Crystal record: Y2Cl2I3Br (P1)

This crystal was built from YClBr2 (C2/m) by replacing 75% of the Br by I in an ordered pattern.

How was it computed?
VASP relaxed the cell in HSE06+D3, with PBE PAW potentials (Cl, Br, Y_sv, I_GW), a 450 eV cutoff, Gaussian smearing of 0.02 eV, 25% exact exchange screened at 0.2 1/Å, and energies, forces and stresses corrected to twice the k-points along each axis by r2SCAN's change. A copy was also relaxed with r2SCAN+D3(BJ) (our DFT code) and the machine-learned potential PET-OMat-S+D3(BJ).

Computing times, on virtual CPUs of a shared AMD EPYC server
Method | k-points | One run
HSE06+D3 (VASP) | 2×2×2 | not given
r2SCAN+D3(BJ) (our DFT code) | 5×5×4 | 2.4 min on 1 CPU
SCAN (VASP) | 5×5×4 | not given
HISS (our DFT code) | 3×3×2 | 85 s on 1 CPU
PET-OMat-S+D3(BJ) | n/a | under 1 s on 1 CPU
One run is the wall time to compute the 8-atom cell from scratch, at fixed geometry with those k-points, plus any analysis of its bands, orbitals and charges, which differs between methods. Semilocal runs correct the energies, forces and stresses of HSE06+D3 (VASP) for a coarse k-mesh, and a single run's time leaves them out.

Spin-orbit coupling is left out of the properties listed below, though the crystal holds I. The formation energy's elemental references include the Br2 molecule and the I2 molecule. HSE06+D3 (VASP): In tests on layered crystals, this functional mostly had a layer's own lattice within 1%, but put the layers 2 to 3% too far apart. The HSE06+D3 k-mesh is coarse, which can put its gap about 0.1 eV off.

Where are the atoms?
The crystal is triclinic (P1). Its primitive cell in extended XYZ format, in Å:
8
Lattice="-7.278 -0.0813 -0.0936 3.3837 -6.2762 0.1984 1.3505 1.9076 7.0468" pbc="T T T"
Cl -0.522 -0.788 1.423
Cl -2.075 -3.693 5.641
Br 2.083 -1.253 5.557
I -4.5 -3.184 1.814
I -0.839 -5.287 1.843
I -1.743 0.852 5.237
Y -4.227 0.815 6.97
Y 2.999 -3.354 7.169

What does the calculation predict?
Property | HSE06+D3 | r2SCAN+D3(BJ) | PET-OMat-S+D3(BJ)
Band gap (eV) | 4.19 | 3.38 | n/a
Formation energy (eV/atom) | n/a | −2.238 | −2.100
Volume per atom (Å³) | 40.65 | 39.00 | 37.89
Bulk modulus (GPa) | n/a | n/a | 10

In HSE06+D3 the gap is indirect; the valence edge is mainly I p; the conduction edge is mainly Y d.

What is known of its stability?
At 0 K, HSE06+D3 finds no imaginary vibration at the zone centre.